Relaxed structures: CaTiGeO5

In CaTiGeO5, one Ge atom in 4 was replaced by Ga, Pb or Bi. All runs used one cell of 32 atoms, in which the atoms and the lattice relaxed.

CaTiGeO5 (C2/c), relaxed in r2SCAN+rVV10:
{"group": "C2/c", "cell": {"a": 6.628, "b": 8.864, "c": 7.1, "beta": 113.46}, "sites": [["Ca", "4e", 0, 0.3268, 0.25], ["Ge", "4e", 0, 0.3182, 0.75], ["O", "4e", 0, 0.068, 0.25], ["O", "8f", 0.1076, 0.2082, 0.6072], ["O", "8f", 0.1894, 0.4416, 0.9238], ["Ti", "4a", 0, 0, 0]]}

CaTiGeO5 (C2/c), relaxed in PBE0:
{"group": "C2/c", "cell": {"a": 6.694, "b": 8.868, "c": 7.138, "beta": 113.92}, "sites": [["Ca", "4e", 0, 0.3241, 0.25], ["Ge", "4e", 0, 0.3191, 0.75], ["O", "4e", 0, 0.0651, 0.25], ["O", "8f", 0.1023, 0.209, 0.6051], ["O", "8f", 0.1916, 0.4434, 0.9175], ["Ti", "4a", 0, 0, 0]]}

Ga substituting for Ge in CaTiGeO5 (C2/c), 1 in 4, spin-polarized, relaxed in r2SCAN:
32
Lattice="6.6935 0 -0.0451 -0.4037 -4.4563 -6.562 -0.4037 4.4563 -6.562" pbc="T T T"
O 5.15 -0.567 -11.509
O 2.624 -0.516 -10.428
Ti 4.449 0.02 -9.831
O -0.444 0.422 -9.35
O 4.802 -1.864 -9.164
O 1.488 2.643 -9.199
Ge 3.679 -2.826 -8.231
Ca 0.332 -1.563 -8.208
O 3.679 0.614 -8.231
Ga 0.332 1.639 -8.208
Ca 3.679 2.913 -8.231
O 2.556 -1.864 -7.297
O 5.869 2.643 -7.262
O 4.447 -3.942 -7.118
O 1.108 0.422 -7.067
Ti 6.286 4.419 -6.658
Ti 2.908 0.02 -6.631
O 4.734 -0.516 -6.034
O 1.398 3.952 -6.009
O -0.016 -2.59 -5.872
O 3.305 1.872 -5.908
Ge 5.562 -1.634 -4.971
O 2.208 -0.567 -4.952
Ca 5.557 1.556 -4.978
Ca 2.204 -2.9 -4.922
Ge 2.2 2.823 -4.928
O 4.456 -2.584 -3.992
O 1.084 1.867 -3.982
O 6.363 -0.504 -3.891
Ti 1.476 -0.037 -3.241
O 3.314 0.514 -2.781
O 0.736 0.595 -1.646

Ga substituting for Ge in CaTiGeO5 (C2/c), 1 in 4, spin-polarized, relaxed in PBEsol:
32
Lattice="6.69 0 -0.042 -0.4065 -4.4447 -6.5557 -0.4065 4.4447 -6.5557" pbc="T T T"
O 5.14 -0.563 -11.503
O 2.593 -0.491 -10.397
Ti 4.439 0.005 -9.857
O -0.494 0.426 -9.298
O 4.796 -1.869 -9.18
O 1.489 2.625 -9.212
Ge 3.673 -2.823 -8.221
Ca 0.328 -1.568 -8.2
O 3.673 0.597 -8.221
Ga 0.328 1.651 -8.2
Ca 3.673 2.893 -8.221
O 2.551 -1.869 -7.261
O 5.857 2.625 -7.229
O 4.449 -3.946 -7.11
O 1.151 0.426 -7.102
Ti 2.907 0.005 -6.585
Ti 6.279 4.405 -6.64
O 4.754 -0.491 -6.045
O 1.411 3.955 -6.023
O -0.005 -2.581 -5.874
O 3.313 1.864 -5.893
Ge 5.562 -1.625 -4.964
Ca 5.544 1.568 -4.956
Ca 2.209 -2.876 -4.931
O 2.206 -0.563 -4.939
Ge 2.191 2.82 -4.922
O 4.44 -2.581 -3.994
O 1.068 1.863 -3.97
O 6.342 -0.49 -3.863
Ti 1.473 -0.039 -3.246
O 3.304 0.499 -2.776
O 0.735 0.588 -1.644

Ga substituting for Ge in CaTiGeO5 (C2/c), 1 in 4, spin-polarized, relaxed in r2SCAN+rVV10:
32
Lattice="6.6506 0 -0.0348 -0.411 -4.4476 -6.5411 -0.411 4.4476 -6.5411" pbc="T T T"
O 5.102 -0.574 -11.463
O 2.579 -0.523 -10.369
Ti 4.405 0.019 -9.792
O -0.438 0.426 -9.341
O 1.475 2.642 -9.163
O 4.769 -1.855 -9.123
Ge 3.643 -2.818 -8.198
Ca 0.318 -1.55 -8.181
O 3.643 0.623 -8.198
Ga 0.318 1.637 -8.181
Ca 3.643 2.918 -8.198
O 2.517 -1.855 -7.274
O 5.811 2.642 -7.233
O 4.394 -3.928 -7.068
O 1.073 0.426 -7.021
Ti 2.881 0.019 -6.605
Ti -0.413 4.412 -6.592
O 4.707 -0.523 -6.027
O 1.397 3.938 -6.007
O 3.288 1.863 -5.878
O -0.013 -2.59 -5.848
Ca 5.515 1.543 -4.955
Ca 2.182 -2.905 -4.901
Ge 5.518 -1.634 -4.946
O 2.183 -0.574 -4.934
Ge 2.179 2.814 -4.909
O 4.408 -2.585 -3.977
O 1.059 1.858 -3.972
O 6.3 -0.509 -3.849
Ti 1.46 -0.035 -3.229
O 3.303 0.52 -2.787
O 0.729 0.606 -1.64

Ga substituting for Ge in CaTiGeO5 (C2/c), 1 in 4, spin-polarized, relaxed in PBE0:
32
Lattice="6.7177 0 -0.0648 -0.3858 -4.4487 -6.56 -0.3858 4.4487 -6.56" pbc="T T T"
O 5.203 -0.556 -11.52
O 2.684 -0.508 -10.459
Ti 4.491 0.022 -9.833
O -0.44 0.413 -9.334
O 4.829 -1.862 -9.182
O 1.506 2.641 -9.208
Ge 3.716 -2.824 -8.241
Ca 0.357 -1.565 -8.208
O 3.716 0.602 -8.241
Ga 0.357 1.631 -8.208
Ca 3.716 2.899 -8.241
O 2.603 -1.862 -7.299
O 5.927 2.641 -7.273
O 4.506 -3.943 -7.152
O 1.155 0.413 -7.083
Ti 2.941 0.022 -6.648
O 4.748 -0.508 -6.022
O 1.396 3.95 -5.986
O -0.018 -2.585 -5.878
O 3.32 1.871 -5.925
Ge 5.594 -1.63 -4.987
O 2.229 -0.556 -4.961
Ca 5.598 1.559 -5.001
Ca 2.22 -2.89 -4.92
Ge 2.225 2.819 -4.934
O 4.499 -2.578 -3.996
O 1.118 1.864 -3.978
O 6.422 -0.499 -3.935
Ti 1.486 -0.035 -3.237
O 3.312 0.506 -2.769
O 0.743 0.582 -1.648
Ti 0.001 -0.035 -0.059

Ga substituting for Ge in CaTiGeO5 (C2/c), 1 in 4, spin-polarized, relaxed in HSE06:
32
Lattice="6.7216 0 -0.0692 -0.3818 -4.4505 -6.5549 -0.3818 4.4505 -6.5549" pbc="T T T"
O 5.226 -0.549 -11.506
O 2.696 -0.51 -10.453
Ti 4.493 0.018 -9.832
O -0.425 0.402 -9.329
O 4.835 -1.864 -9.179
O 1.508 2.643 -9.205
Ge 3.724 -2.828 -8.237
Ca 0.363 -1.57 -8.202
O 3.724 0.604 -8.237
Ga 0.363 1.63 -8.202
Ca 3.724 2.901 -8.237
O 2.613 -1.864 -7.294
O 5.939 2.643 -7.269
O 4.516 -3.945 -7.149
O 1.151 0.402 -7.076
Ti 2.955 0.018 -6.642
O 4.752 -0.51 -6.02
O 1.409 3.956 -5.988
O -0.014 -2.583 -5.872
O 3.324 1.872 -5.924
Ge 5.601 -1.629 -4.984
O 2.222 -0.549 -4.967
Ca 5.605 1.563 -4.996
Ca 2.224 -2.887 -4.923
Ge 2.228 2.821 -4.934
O 4.506 -2.579 -3.995
O 1.122 1.867 -3.978
O 6.421 -0.494 -3.931
Ti 1.487 -0.034 -3.238
O 3.313 0.506 -2.77
O 0.745 0.582 -1.647
Ti 0.003 -0.034 -0.056

Pb substituting for Ge in CaTiGeO5 (C2/c), 1 in 4, relaxed in r2SCAN:
32
Lattice="6.7436 0 -0.0059 -0.4453 -4.496 -6.6055 -0.4453 4.496 -6.6055" pbc="T T T"
O 5.039 -0.571 -11.575
O 2.524 -0.498 -10.469
Ti 4.38 0.012 -9.912
O -0.501 0.28 -9.507
O 4.766 -1.875 -9.218
Ge 3.658 -2.828 -8.261
Ca 0.286 -1.665 -8.258
O 3.658 0.634 -8.261
Pb 0.286 1.685 -8.258
Ca 3.658 2.978 -8.261
O 2.55 -1.875 -7.303
O 4.436 -3.915 -7.133
O 5.697 2.687 -7.124
O 1.074 0.28 -7.009
Ti 6.254 -4.463 -6.567
Ti 2.937 0.012 -6.609
O 4.793 -0.498 -6.053
O 1.347 3.948 -6.068
O -0.04 -2.616 -5.914
O 3.24 1.885 -5.91
Ca 2.283 -2.895 -5.039
Ge 5.603 -1.614 -4.976
O 2.277 -0.571 -4.946
Ca 5.479 1.601 -4.877
Ge 2.158 2.881 -4.94
O 4.522 -2.611 -4.006
O 1.058 1.88 -3.996
O 6.415 -0.548 -3.848
Ti 1.507 0.033 -3.349
O 2.065 -1.809 -2.792
O 3.326 0.581 -2.783
O 0.732 0.482 -1.652

Pb substituting for Ge in CaTiGeO5 (C2/c), 1 in 4, relaxed in PBEsol:
32
Lattice="6.7358 0 -0.0152 -0.4356 -4.4831 -6.5941 -0.4356 4.4831 -6.5941" pbc="T T T"
O 5.055 -0.568 -11.562
O 2.542 -0.485 -10.451
Ti 4.388 0.014 -9.901
O -0.483 0.267 -9.496
O 4.782 -1.871 -9.218
Ge 3.665 -2.82 -8.252
O 3.665 0.631 -8.252
Ca 3.665 2.963 -8.252
Ca 0.297 -1.665 -8.244
Pb 0.297 1.681 -8.244
O 2.549 -1.871 -7.286
O 4.441 -3.917 -7.121
O 5.693 2.673 -7.108
O 1.078 0.267 -6.993
Ti 6.258 -4.45 -6.566
Ti 2.942 0.014 -6.603
O 4.789 -0.485 -6.053
O 1.357 3.95 -6.069
O -0.024 -2.606 -5.914
O 3.251 1.881 -5.915
Ca 2.285 -2.879 -5.032
Ge 5.603 -1.609 -4.975
O 2.276 -0.568 -4.942
Ca 5.482 1.605 -4.878
Ge 2.163 2.875 -4.935
O 4.515 -2.602 -3.995
O 1.055 1.877 -3.981
O 6.41 -0.533 -3.841
Ti 1.509 0.033 -3.344
O 2.074 -1.81 -2.802
O 3.325 0.566 -2.789
O 0.733 0.477 -1.65

Pb substituting for Ge in CaTiGeO5 (C2/c), 1 in 4, relaxed in r2SCAN+rVV10:
32
Lattice="6.6905 0 0.0076 -0.455 -4.4867 -6.5888 -0.455 4.4867 -6.5888" pbc="T T T"
O 4.972 -0.582 -11.534
O 2.47 -0.506 -10.412
Ti 4.327 0.013 -9.877
O -0.493 0.287 -9.514
O 4.727 -1.862 -9.174
Ge 3.613 -2.817 -8.231
Ca 0.268 -1.652 -8.235
O 3.613 0.646 -8.231
Pb 0.268 1.677 -8.235
Ca 3.613 2.986 -8.231
O 2.499 -1.862 -7.288
O 4.368 -3.898 -7.083
O 5.63 2.687 -7.095
O 1.028 0.287 -6.956
Ti 2.899 0.013 -6.585
Ti 6.193 -4.454 -6.536
O 4.756 -0.506 -6.05
O 1.341 3.935 -6.066
O -0.035 -2.616 -5.894
O 3.215 1.875 -5.88
Ca 2.257 -2.902 -5.024
Ge 5.55 -1.614 -4.954
O 2.254 -0.582 -4.928
Ge 2.131 2.872 -4.92
Ca 5.424 1.585 -4.849
O 4.466 -2.612 -3.993
O 1.025 1.871 -3.987
O 6.339 -0.552 -3.807
Ti 1.487 0.032 -3.338
O 2.05 -1.8 -2.779
O 3.312 0.589 -2.791
O 0.723 0.49 -1.646

Pb substituting for Ge in CaTiGeO5 (C2/c), 1 in 4, relaxed in PBE0:
32
Lattice="6.7807 0 -0.0174 -0.4365 -4.4871 -6.5915 -0.4365 4.4871 -6.5915" pbc="T T T"
O 5.091 -0.552 -11.562
O 2.572 -0.483 -10.48
Ti 4.42 0.01 -9.901
O -0.52 0.278 -9.44
O 4.781 -1.879 -9.227
Ge 3.692 -2.83 -8.25
O 3.692 0.61 -8.25
Ca 3.692 2.951 -8.25
Ca 0.302 -1.673 -8.242
Pb 0.302 1.68 -8.242
O 2.604 -1.879 -7.273
O 4.499 -3.922 -7.157
O 5.762 2.676 -7.128
O 1.124 0.278 -7.043
Ti 6.299 -4.454 -6.568
Ti 2.965 0.01 -6.599
O 4.812 -0.483 -6.021
O 1.34 3.945 -6.037
O -0.054 -2.607 -5.913
O 3.251 1.887 -5.918
Ca 2.299 -2.872 -5.023
Ge 5.641 -1.606 -4.972
O 2.294 -0.552 -4.938
Ca 5.523 1.615 -4.886
Ge 2.181 2.881 -4.937
O 4.57 -2.6 -3.991
O 1.095 1.88 -3.979
O 6.482 -0.542 -3.872
Ti 1.522 0.033 -3.341
O 2.059 -1.811 -2.781
O 3.322 0.565 -2.752
O 0.738 0.474 -1.65

Pb substituting for Ge in CaTiGeO5 (C2/c), 1 in 4, relaxed in HSE06:
32
Lattice="6.787 0 -0.0186 -0.4356 -4.4876 -6.5933 -0.4356 4.4876 -6.5933" pbc="T T T"
O 5.099 -0.551 -11.566
O 2.578 -0.481 -10.486
Ti 4.426 0.01 -9.905
O -0.521 0.276 -9.44
O 4.785 -1.88 -9.232
Ge 3.697 -2.832 -8.253
O 3.697 0.609 -8.253
Ca 3.697 2.95 -8.253
Ca 0.304 -1.674 -8.244
Pb 0.304 1.679 -8.244
O 2.61 -1.88 -7.274
O 4.506 -3.924 -7.162
O 5.77 2.675 -7.131
O 1.129 0.276 -7.048
Ti 6.306 -4.455 -6.571
Ti 2.969 0.01 -6.601
O 4.816 -0.481 -6.02
O 1.34 3.947 -6.037
O -0.055 -2.606 -5.916
O 3.254 1.889 -5.921
Ca 2.302 -2.871 -5.024
Ge 5.647 -1.606 -4.974
O 2.296 -0.551 -4.94
Ca 5.529 1.617 -4.889
Ge 2.184 2.882 -4.939
O 4.577 -2.599 -3.992
O 1.099 1.881 -3.979
O 6.49 -0.541 -3.877
Ti 1.524 0.033 -3.342
O 2.06 -1.812 -2.783
O 3.324 0.563 -2.751
O 0.739 0.473 -1.651

Bi substituting for Ge in CaTiGeO5 (C2/c), 1 in 4, spin-polarized, relaxed in r2SCAN:
32
Lattice="6.5951 0.2535 0.022 -0.6303 -4.338 -6.4731 -0.2988 4.7543 -6.7761" pbc="T T T"
O 4.935 0.039 -11.578
O 2.327 0.15 -10.671
Ti 4.16 0.51 -9.86
O 4.381 -1.445 -9.299
O 5.875 0.655 -9.14
Bi 0.561 1.852 -8.426
O 3.219 1.107 -8.332
Ca 3.528 3.446 -8.287
Ge 3.392 -2.437 -8.248
Ca -0.09 -1.422 -7.9
O 5.666 3.26 -7.487
O 2.242 -1.434 -7.387
O 4.131 -3.345 -6.907
O 0.906 0.799 -6.669
Ti 6.239 4.943 -6.709
Ti 2.862 0.309 -6.52
O 1.471 3.901 -6.455
O 4.69 -0.434 -6.224
O 3.413 2.098 -5.815
O -0.015 -2.597 -5.67
Ca 2.31 -2.612 -5.151
Ca 5.667 2.02 -5.16
O 2.307 -0.306 -4.956
Ge 2.222 3.138 -5.033
Ge 5.433 -1.281 -4.833
O 6.209 0.039 -3.99
O 1.192 2.168 -3.976
O 4.428 -2.265 -3.768
Ti 1.403 0.27 -3.295
O 1.852 -1.583 -2.973
O 3.246 0.638 -2.672
O 0.665 0.639 -1.662

Bi substituting for Ge in CaTiGeO5 (C2/c), 1 in 4, spin-polarized, relaxed in PBEsol:
32
Lattice="6.5566 0.2792 0.0275 -0.6493 -4.3313 -6.4535 -0.2843 4.755 -6.7632" pbc="T T T"
O 4.905 0.081 -11.533
O 2.289 0.19 -10.654
Ti 4.13 0.535 -9.846
O 4.334 -1.418 -9.287
O 5.804 0.67 -9.057
Bi 0.596 1.838 -8.409
O 3.126 1.142 -8.316
Ca 3.51 3.457 -8.256
Ge 3.35 -2.415 -8.221
Ca -0.115 -1.429 -7.87
O 5.643 3.291 -7.47
O 2.192 -1.406 -7.36
O 4.08 -3.315 -6.857
Ti 6.222 4.961 -6.714
O 0.906 0.831 -6.613
Ti 2.849 0.33 -6.515
O 1.484 3.88 -6.482
O 4.655 -0.441 -6.237
O 3.434 2.104 -5.8
O -0.001 -2.608 -5.651
Ca 5.654 2.064 -5.15
Ca 2.297 -2.572 -5.134
Ge 2.222 3.143 -5.028
O 2.3 -0.277 -4.935
Ge 5.398 -1.261 -4.815
O 6.159 0.09 -3.986
O 1.193 2.178 -3.952
O 4.39 -2.246 -3.735
Ti 1.39 0.274 -3.292
O 1.827 -1.565 -2.974
O 3.224 0.634 -2.65
O 0.637 0.644 -1.654

Bi substituting for Ge in CaTiGeO5 (C2/c), 1 in 4, spin-polarized, relaxed in r2SCAN+rVV10:
32
Lattice="6.5579 0.2721 0.0343 -0.652 -4.3134 -6.4364 -0.2966 4.7612 -6.7615" pbc="T T T"
O 4.87 0.083 -11.525
O 2.265 0.199 -10.598
Ti 4.12 0.549 -9.828
O 4.336 -1.407 -9.261
O 5.814 0.688 -9.08
Bi 0.582 1.845 -8.415
O 3.159 1.152 -8.284
Ge 3.352 -2.403 -8.215
Ca 3.499 3.48 -8.231
Ca -0.119 -1.4 -7.856
O 5.649 3.288 -7.471
O 2.202 -1.396 -7.361
O 4.074 -3.307 -6.86
Ti 6.216 4.965 -6.705
O 0.885 0.833 -6.628
Ti 2.838 0.338 -6.499
O 1.481 3.915 -6.441
O 4.656 -0.411 -6.197
O 3.399 2.116 -5.773
O -0.023 -2.585 -5.627
Ca 2.286 -2.592 -5.133
Ca 5.637 2.045 -5.144
Ge 2.203 3.155 -5.002
O 2.277 -0.293 -4.934
Ge 5.385 -1.248 -4.789
O 6.15 0.077 -3.947
O 1.176 2.184 -3.948
O 4.383 -2.238 -3.73
Ti 1.392 0.277 -3.293
O 1.835 -1.566 -2.955
O 3.232 0.644 -2.671
O 0.659 0.647 -1.645

Bi substituting for Ge in CaTiGeO5 (C2/c), 1 in 4, spin-polarized, relaxed in PBE0:
32
Lattice="6.628 0.2123 -0.0079 -0.5766 -4.3457 -6.4997 -0.298 4.7194 -6.7725" pbc="T T T"
Ti 5.674 0.525 -13.185
O 5.036 -0.038 -11.628
O 2.438 0.074 -10.732
Ti 4.22 0.452 -9.861
O 4.457 -1.486 -9.321
O 5.969 0.623 -9.212
O 3.33 1.031 -8.379
Bi 0.545 1.869 -8.401
Ca 3.579 3.374 -8.361
Ge 3.465 -2.474 -8.27
Ca -0.029 -1.432 -7.941
O 5.685 3.187 -7.497
O 2.315 -1.486 -7.398
O 4.23 -3.391 -6.964
O 0.943 0.73 -6.734
Ti 2.888 0.249 -6.52
O 1.446 3.871 -6.432
O 4.732 -0.465 -6.251
O 3.414 2.053 -5.863
O 0.006 -2.601 -5.713
Ca 2.341 -2.643 -5.152
Ca 5.678 1.957 -5.176
Ge 2.241 3.089 -5.057
O 2.356 -0.335 -4.976
Ge 5.491 -1.331 -4.894
O 6.281 -0.027 -4.045
O 1.211 2.128 -3.999
O 4.486 -2.306 -3.825
Ti 1.415 0.26 -3.282
O 1.874 -1.609 -2.987
O 3.263 0.626 -2.685
O 0.688 0.619 -1.69

Bi substituting for Ge in CaTiGeO5 (C2/c), 1 in 4, spin-polarized, relaxed in HSE06:
32
Lattice="6.6321 0.211 -0.0081 -0.5758 -4.3475 -6.5019 -0.2988 4.7187 -6.7729" pbc="T T T"
Ti 5.679 0.522 -13.189
O 5.04 -0.04 -11.63
O 2.442 0.071 -10.736
Ti 4.224 0.449 -9.865
O 4.46 -1.489 -9.324
O 5.973 0.62 -9.213
O 3.332 1.027 -8.381
Bi 0.544 1.869 -8.401
Ca 3.582 3.371 -8.362
Ge 3.468 -2.477 -8.272
Ca -0.027 -1.435 -7.944
O 5.687 3.184 -7.496
O 2.319 -1.49 -7.398
O 4.235 -3.395 -6.968
O 0.945 0.726 -6.737
Ti 2.891 0.248 -6.523
O 1.445 3.871 -6.432
O 4.735 -0.466 -6.251
O 3.415 2.052 -5.866
O 0.006 -2.601 -5.716
Ca 2.342 -2.644 -5.153
Ca 5.68 1.956 -5.175
Ge 2.242 3.088 -5.058
O 2.357 -0.335 -4.977
Ge 5.495 -1.332 -4.896
O 6.286 -0.029 -4.047
O 1.212 2.127 -4
O 4.491 -2.308 -3.827
Ti 1.417 0.259 -3.284
O 1.875 -1.61 -2.988
O 3.264 0.625 -2.684
O 0.688 0.618 -1.69
